Relaxed structures: Y2LuAlO6

In Y2LuAlO6, one Y atom in 8 was replaced by Sc or Hf. All runs used one cell of 40 atoms, in which the atoms and the lattice relaxed.

Y2LuAlO6 (R-3), relaxed in HSE06:
{"group": "R-3", "cell": {"a": 5.606, "c": 13.38}, "sites": [["Al", "3a", 0, 0, 0], ["Lu", "3b", 0, 0, 0.5], ["O", "18f", 0.0388, 0.7444, 0.0853], ["Y", "6c", 0, 0, 0.2243]]}

Sc substituting for Y in Y2LuAlO6 (R-3), 1 in 8, relaxed in HSE06:
{"group": "R3", "cell": {"a": 11.168, "c": 13.386}, "sites": [["Al", "3a", 0, 0, 0.9958], ["Al", "9b", 0.0041, 0.5002, 0.0013], ["Lu", "3a", 0, 0, 0.498], ["Lu", "9b", 0.1657, 0.8303, 0.8348], ["O", "9b", 0.0151, 0.311, 0.2511], ["O", "9b", 0.0188, 0.8714, 0.9131], ["O", "9b", 0.0218, 0.83, 0.2466], ["O", "9b", 0.0356, 0.6859, 0.4173], ["O", "9b", 0.0404, 0.1902, 0.4247], ["O", "9b", 0.1449, 0.4616, 0.4184], ["O", "9b", 0.1465, 0.0212, 0.0835], ["O", "9b", 0.1853, 0.7087, 0.2485], ["Sc", "3a", 0, 0, 0.2043], ["Y", "3a", 0, 0, 0.7729], ["Y", "9b", 0.0011, 0.4991, 0.2268], ["Y", "9b", 0.0014, 0.4983, 0.777]]}

Sc substituting for Y in Y2LuAlO6 (R-3), 1 in 8, relaxed in PBEsol:
{"group": "R3", "cell": {"a": 11.133, "c": 13.318}, "sites": [["Al", "3a", 0, 0, 0.9954], ["Al", "9b", 0.0042, 0.5004, 0.0014], ["Lu", "3a", 0, 0, 0.4984], ["Lu", "9b", 0.1653, 0.83, 0.8347], ["O", "9b", 0.014, 0.3097, 0.2513], ["O", "9b", 0.0191, 0.8712, 0.9126], ["O", "9b", 0.0214, 0.8299, 0.2465], ["O", "9b", 0.0353, 0.6852, 0.417], ["O", "9b", 0.0408, 0.1898, 0.4254], ["O", "9b", 0.1437, 0.4614, 0.4181], ["O", "9b", 0.1475, 0.0222, 0.0829], ["O", "9b", 0.1863, 0.709, 0.2488], ["Sc", "3a", 0, 0, 0.2051], ["Y", "3a", 0, 0, 0.7711], ["Y", "9b", 0.0014, 0.499, 0.2288], ["Y", "9b", 0.0015, 0.4979, 0.7757]]}

Sc substituting for Y in Y2LuAlO6 (R-3), 1 in 8, relaxed in r2SCAN:
{"group": "R3", "cell": {"a": 11.162, "c": 13.335}, "sites": [["Al", "3a", 0, 0, 0.9952], ["Al", "9b", 0.0042, 0.5002, 0.0015], ["Lu", "3a", 0, 0, 0.4978], ["Lu", "9b", 0.1651, 0.8299, 0.8348], ["O", "9b", 0.0133, 0.3087, 0.2522], ["O", "9b", 0.0194, 0.8715, 0.9132], ["O", "9b", 0.0215, 0.8295, 0.247], ["O", "9b", 0.0357, 0.6848, 0.4161], ["O", "9b", 0.0418, 0.1905, 0.4254], ["O", "9b", 0.143, 0.4613, 0.4173], ["O", "9b", 0.1474, 0.0228, 0.0825], ["O", "9b", 0.1873, 0.71, 0.249], ["Sc", "3a", 0, 0, 0.2053], ["Y", "3a", 0, 0, 0.7696], ["Y", "9b", 0.0013, 0.4977, 0.7742], ["Y", "9b", 0.0019, 0.4991, 0.2307]]}

Hf substituting for Y in Y2LuAlO6 (R-3), 1 in 8, spin-polarized, relaxed in HSE06:
{"group": "R3", "cell": {"a": 11.132, "c": 13.359}, "sites": [["Al", "3a", 0, 0, 0.9925], ["Al", "9b", 0.0013, 0.4971, 0.0031], ["Hf", "3a", 0, 0, 0.2085], ["Lu", "3a", 0, 0, 0.4794], ["Lu", "9b", 0.0054, 0.5135, 0.5062], ["O", "9b", 0.0107, 0.1978, 0.7338], ["O", "9b", 0.0223, 0.6689, 0.3949], ["O", "9b", 0.0305, 0.8346, 0.2408], ["O", "9b", 0.0399, 0.3678, 0.9299], ["O", "9b", 0.0585, 0.2137, 0.4383], ["O", "9b", 0.1393, 0.1383, 0.9082], ["O", "9b", 0.1484, 0.0242, 0.0838], ["O", "9b", 0.1928, 0.1345, 0.5751], ["Y", "3a", 0, 0, 0.7701], ["Y", "9b", 0.0006, 0.4912, 0.7727], ["Y", "9b", 0.0229, 0.5071, 0.2631]]}

Hf substituting for Y in Y2LuAlO6 (R-3), 1 in 8, spin-polarized, relaxed in PBEsol:
{"group": "R3", "cell": {"a": 11.099, "c": 13.302}, "sites": [["Al", "3a", 0, 0, 0.9917], ["Al", "9b", 0.0017, 0.4976, 0.0034], ["Hf", "3a", 0, 0, 0.208], ["Lu", "3a", 0, 0, 0.4808], ["Lu", "9b", 0.0052, 0.5137, 0.5064], ["O", "9b", 0.0109, 0.1992, 0.7347], ["O", "9b", 0.021, 0.6677, 0.3944], ["O", "9b", 0.0308, 0.835, 0.2406], ["O", "9b", 0.041, 0.3679, 0.9304], ["O", "9b", 0.0588, 0.2129, 0.4391], ["O", "9b", 0.1394, 0.1385, 0.907], ["O", "9b", 0.1494, 0.0252, 0.0831], ["O", "9b", 0.192, 0.1338, 0.5759], ["Y", "3a", 0, 0, 0.7677], ["Y", "9b", 0.0004, 0.4906, 0.7721], ["Y", "9b", 0.022, 0.5065, 0.2634]]}

Hf substituting for Y in Y2LuAlO6 (R-3), 1 in 8, spin-polarized, relaxed in r2SCAN:
{"group": "R3", "cell": {"a": 11.135, "c": 13.336}, "sites": [["Al", "3a", 0, 0, 0.9928], ["Al", "9b", 0.0014, 0.497, 0.0029], ["Hf", "3a", 0, 0, 0.2097], ["Lu", "3a", 0, 0, 0.4797], ["Lu", "9b", 0.0049, 0.5129, 0.5061], ["O", "9b", 0.0013, 0.8618, 0.9087], ["O", "9b", 0.0098, 0.1987, 0.7348], ["O", "9b", 0.0236, 0.669, 0.3953], ["O", "9b", 0.0302, 0.8343, 0.2414], ["O", "9b", 0.0407, 0.3679, 0.9305], ["O", "9b", 0.0586, 0.2125, 0.4377], ["O", "9b", 0.1489, 0.025, 0.0835], ["O", "9b", 0.1924, 0.1338, 0.5755], ["Y", "3a", 0, 0, 0.7686], ["Y", "9b", 0.0003, 0.4913, 0.7708], ["Y", "9b", 0.0218, 0.5068, 0.2626]]}
